Relaxed structures: BaPd2As2

In BaPd2As2, one Pd atom in 10 was replaced by Co or Pt. All runs used one cell of 25 atoms, in which the atoms and the lattice relaxed.

Co substituting for Pd in BaPd2As2 (I4/mmm), 1 in 10, spin-polarized, relaxed in PBEsol (VASP):
{"group": "I-4", "cell": {"a": 9.89, "c": 10.465}, "sites": [["As", "4e", 0, 0, 0.3683], ["As", "8g", 0.0929, 0.6839, 0.8647], ["As", "8g", 0.0949, 0.7017, 0.1327], ["Ba", "2a", 0, 0, 0], ["Ba", "8g", 0.1012, 0.7028, 0.4959], ["Co", "2d", 0, 0.5, 0.75], ["Pd", "2c", 0, 0.5, 0.25], ["Pd", "8g", 0.0988, 0.202, 0.7521], ["Pd", "8g", 0.1124, 0.1976, 0.2506]]}

Pt substituting for Pd in BaPd2As2 (I4/mmm), 1 in 10, relaxed in PBEsol (VASP):
{"group": "I-4", "cell": {"a": 9.956, "c": 10.411}, "sites": [["As", "4e", 0, 0, 0.3706], ["As", "8g", 0.0988, 0.6992, 0.1295], ["As", "8g", 0.0994, 0.6988, 0.8676], ["Ba", "2a", 0, 0, 0], ["Ba", "8g", 0.1001, 0.7004, 0.4999], ["Pd", "2c", 0, 0.5, 0.25], ["Pd", "8g", 0.1008, 0.2002, 0.2509], ["Pd", "8g", 0.1014, 0.1971, 0.7508], ["Pt", "2d", 0, 0.5, 0.75]]}
